Relaxed structures: Ba2ZrO4

In Ba2ZrO4, one O atom in 20 (next to 2 Zr) was replaced by H or C. All runs used one cell of 35 atoms, in which the atoms and the lattice relaxed.

H substituting for O (next to 2 Zr) in Ba2ZrO4 (I4/mmm), 1 in 20, relaxed in r2SCAN:
{"group": "C2/m", "cell": {"a": 13.287, "b": 13.423, "c": 9.397, "beta": 134.85}, "sites": [["Ba", "4g", 0, 0.1467, 0], ["Ba", "8j", 0.0962, 0.353, 0.3982], ["Ba", "8j", 0.2023, 0.1481, 0.8024], ["H", "2c", 0, 0, 0.5], ["O", "2d", 0, 0.5, 0.5], ["O", "4g", 0, 0.3415, 0], ["O", "4i", 0.0963, 0.5, 0.8947], ["O", "4i", 0.1008, 0, 0.8974], ["O", "4i", 0.1985, 0, 0.2998], ["O", "4i", 0.2024, 0.5, 0.2989], ["O", "8j", 0.0921, 0.1554, 0.4059], ["O", "8j", 0.2006, 0.3425, 0.7978], ["Zr", "2b", 0, 0.5, 0], ["Zr", "4i", 0.1028, 0, 0.3976], ["Zr", "4i", 0.1999, 0.5, 0.8012]]}

H substituting for O (next to 2 Zr) in Ba2ZrO4 (I4/mmm), 1 in 20, relaxed in PBEsol:
{"group": "C2/m", "cell": {"a": 13.222, "b": 13.239, "c": 9.35, "beta": 134.84}, "sites": [["Ba", "4h", 0, 0.3543, 0.5], ["Ba", "8j", 0.0951, 0.1459, 0.8978], ["Ba", "8j", 0.2014, 0.353, 0.3005], ["H", "2b", 0, 0.5, 0], ["O", "2a", 0, 0, 0], ["O", "4h", 0, 0.1599, 0.5], ["O", "4i", 0.0967, 0, 0.395], ["O", "4i", 0.1006, 0.5, 0.3972], ["O", "4i", 0.1984, 0.5, 0.8], ["O", "4i", 0.2023, 0, 0.7993], ["O", "8j", 0.0902, 0.3434, 0.9067], ["O", "8j", 0.2004, 0.1588, 0.2959], ["Zr", "2c", 0, 0, 0.5], ["Zr", "4i", 0.1028, 0.5, 0.898], ["Zr", "4i", 0.2001, 0, 0.3014]]}

H substituting for O (next to 2 Zr) in Ba2ZrO4 (I4/mmm), 1 in 20, relaxed in r2SCAN+D3(BJ)-ATM:
{"group": "C2/m", "cell": {"a": 13.245, "b": 13.394, "c": 9.368, "beta": 134.84}, "sites": [["Ba", "4g", 0, 0.1469, 0], ["Ba", "8j", 0.0965, 0.3527, 0.3984], ["Ba", "8j", 0.2024, 0.1484, 0.8026], ["H", "2c", 0, 0, 0.5], ["O", "2d", 0, 0.5, 0.5], ["O", "4g", 0, 0.3413, 0], ["O", "4i", 0.0961, 0.5, 0.8944], ["O", "4i", 0.1009, 0, 0.8972], ["O", "4i", 0.1984, 0, 0.2998], ["O", "4i", 0.2026, 0.5, 0.2988], ["O", "8j", 0.0922, 0.1557, 0.406], ["O", "8j", 0.2007, 0.3423, 0.7978], ["Zr", "2b", 0, 0.5, 0], ["Zr", "4i", 0.1026, 0, 0.3977], ["Zr", "4i", 0.1998, 0.5, 0.8011]]}

H substituting for O (next to 2 Zr) in Ba2ZrO4 (I4/mmm), 1 in 20, relaxed in HSE06:
{"group": "C2/m", "cell": {"a": 13.282, "b": 13.335, "c": 9.392, "beta": 134.87}, "sites": [["Ba", "4h", 0, 0.3542, 0.5], ["Ba", "8j", 0.0952, 0.146, 0.8974], ["Ba", "8j", 0.2019, 0.3527, 0.3015], ["H", "2b", 0, 0.5, 0], ["O", "2a", 0, 0, 0], ["O", "4h", 0, 0.1587, 0.5], ["O", "4i", 0.097, 0, 0.3958], ["O", "4i", 0.1003, 0.5, 0.3978], ["O", "4i", 0.1988, 0.5, 0.8003], ["O", "4i", 0.2017, 0, 0.7992], ["O", "8j", 0.0915, 0.3445, 0.9061], ["O", "8j", 0.2004, 0.1577, 0.2974], ["Zr", "2c", 0, 0, 0.5], ["Zr", "4i", 0.103, 0.5, 0.8974], ["Zr", "4i", 0.2001, 0, 0.3013]]}

C substituting for O (next to 2 Zr) in Ba2ZrO4 (I4/mmm), 1 in 20, spin-polarized, relaxed in r2SCAN:
{"group": "C2/m", "cell": {"a": 13.285, "b": 13.433, "c": 9.423, "beta": 134.18}, "sites": [["Ba", "4g", 0, 0.1481, 0], ["Ba", "8j", 0.1007, 0.3526, 0.3984], ["Ba", "8j", 0.1995, 0.1479, 0.7976], ["C", "2d", 0, 0.5, 0.5], ["O", "2c", 0, 0, 0.5], ["O", "4g", 0, 0.3425, 0], ["O", "4i", 0.0908, 0, 0.8869], ["O", "4i", 0.106, 0.5, 0.9094], ["O", "4i", 0.1963, 0.5, 0.299], ["O", "4i", 0.1983, 0, 0.2969], ["O", "8j", 0.106, 0.1579, 0.4092], ["O", "8j", 0.2087, 0.3426, 0.8129], ["Zr", "2b", 0, 0.5, 0], ["Zr", "4i", 0.1033, 0, 0.4047], ["Zr", "4i", 0.2122, 0.5, 0.8186]]}

C substituting for O (next to 2 Zr) in Ba2ZrO4 (I4/mmm), 1 in 20, spin-polarized, relaxed in PBEsol:
{"group": "C2/m", "cell": {"a": 13.206, "b": 13.278, "c": 9.369, "beta": 134.2}, "sites": [["Ba", "4g", 0, 0.1477, 0], ["Ba", "8j", 0.1006, 0.3532, 0.3989], ["Ba", "8j", 0.1995, 0.1474, 0.7973], ["C", "2d", 0, 0.5, 0.5], ["O", "2c", 0, 0, 0.5], ["O", "4g", 0, 0.3414, 0], ["O", "4i", 0.0906, 0, 0.8872], ["O", "4i", 0.1059, 0.5, 0.9092], ["O", "4i", 0.1963, 0.5, 0.2987], ["O", "4i", 0.1992, 0, 0.2983], ["O", "8j", 0.1062, 0.159, 0.4101], ["O", "8j", 0.2085, 0.3415, 0.8121], ["Zr", "2b", 0, 0.5, 0], ["Zr", "4i", 0.1036, 0, 0.405], ["Zr", "4i", 0.2117, 0.5, 0.8181]]}

C substituting for O (next to 2 Zr) in Ba2ZrO4 (I4/mmm), 1 in 20, spin-polarized, relaxed in r2SCAN+D3(BJ)-ATM:
{"group": "C2/m", "cell": {"a": 13.252, "b": 13.399, "c": 9.399, "beta": 134.19}, "sites": [["Ba", "4g", 0, 0.1482, 0], ["Ba", "8j", 0.1004, 0.3525, 0.3983], ["Ba", "8j", 0.1993, 0.148, 0.7974], ["C", "2d", 0, 0.5, 0.5], ["O", "2c", 0, 0, 0.5], ["O", "4g", 0, 0.3423, 0], ["O", "4i", 0.0909, 0, 0.887], ["O", "4i", 0.1059, 0.5, 0.9092], ["O", "4i", 0.1963, 0.5, 0.299], ["O", "4i", 0.1984, 0, 0.2971], ["O", "8j", 0.1056, 0.1581, 0.4088], ["O", "8j", 0.2083, 0.3423, 0.8122], ["Zr", "2b", 0, 0.5, 0], ["Zr", "4i", 0.1035, 0, 0.4048], ["Zr", "4i", 0.2122, 0.5, 0.8187]]}

C substituting for O (next to 2 Zr) in Ba2ZrO4 (I4/mmm), 1 in 20, spin-polarized, relaxed in HSE06:
{"group": "C2/m", "cell": {"a": 13.259, "b": 13.374, "c": 9.402, "beta": 134.16}, "sites": [["Ba", "4h", 0, 0.3519, 0.5], ["Ba", "8j", 0.1013, 0.1472, 0.8988], ["Ba", "8j", 0.1998, 0.352, 0.2978], ["C", "2a", 0, 0, 0], ["O", "2b", 0, 0.5, 0], ["O", "4h", 0, 0.1572, 0.5], ["O", "4i", 0.0908, 0.5, 0.3866], ["O", "4i", 0.1062, 0, 0.4097], ["O", "4i", 0.1961, 0, 0.7991], ["O", "4i", 0.1979, 0.5, 0.7964], ["O", "8j", 0.1068, 0.3423, 0.9102], ["O", "8j", 0.2097, 0.1572, 0.3141], ["Zr", "2c", 0, 0, 0.5], ["Zr", "4i", 0.1033, 0.5, 0.9046], ["Zr", "4i", 0.2127, 0, 0.3195]]}
